Computed properties of CaY2SnO (P4/mmm)

This crystal was built from CaY2SnN (P4/mmm) by replacing N by O.

How was it computed?
Our DFT code relaxed the cell in r2SCAN, with our DFT code's soft PAW datasets, plane waves to 500 eV, Gaussian smearing of 0.1 eV. A copy was also relaxed with PBEsol (our DFT code).

Computing times, on virtual CPUs of a shared AMD EPYC server
Method | k-points | One run
r2SCAN (our DFT code) | 8×8×8 | 35 s on 1 CPU
PBEsol (our DFT code) | 8×8×8 | 24 s on 1 CPU
rSCAN (VASP) | 8×8×8 | not given
One run is the wall time to compute the 5-atom cell from scratch, at fixed geometry with those k-points, plus any analysis of its bands, orbitals and charges, which differs between methods.

The plasma energy is the unscreened one, from the bands' slopes on the Fermi surface, which was sampled on a fine grid of its own, and not on the k-mesh. It is not the plasmon's energy, which is shifted by transitions between bands. Among metals that have been measured, Drude fits to optical data mostly come within 10% of such values for simple and noble metals. They are up to about 40% lower for transition metals and their compounds, and lower still for strongly correlated ones. The mean over directions is a root mean square. The product ρλ of resistivity and mean free path follows from the Fermi surface alone, which was sampled on a fine grid of its own, and not on the k-mesh. It assumes one mean free path λ for all electrons, and gives neither ρ nor λ by itself. The smaller it is, the less resistivity a thin film's or wire's surfaces add. As a guide to real films it is rough: among metals that have been measured, fits to resistivity against thickness match it for some, and are larger for most, at times tenfold. The mean over directions is a harmonic one.

What does the calculation predict?
Property | r2SCAN | PBEsol
Formation energy (eV/atom) | −1.623 | −1.580
Volume per atom (Å³) | 21.70 | 21.02
Drude plasma energy (mean over directions), in eV | 4.28 | 4.18
Resistivity times mean free path, ρλ (mean over directions), in 10⁻¹⁶ Ω m² | 12.8 | 13.0

It has no band gap in r2SCAN, and the states at the Fermi level are mainly Y d.

What is known of its stability?
At 0 K, PBEsol finds no imaginary vibration at the zone centre.

Where are the atoms?
The crystal is tetragonal (P4/mmm). Its primitive cell in JSON:
{"lattice_angstrom": [[4.762, 0.0, 0.0], [0.0, 4.762, 0.0], [0.0, 0.0, 4.7845]], "species": ["O", "Ca", "Y", "Y", "Sn"], "fractional": [[0.0, 0.0, 0.5], [0.0, 0.0, 0.0], [0.0, 0.5, 0.5], [0.5, 0.0, 0.5], [0.5, 0.5, 0.0]]}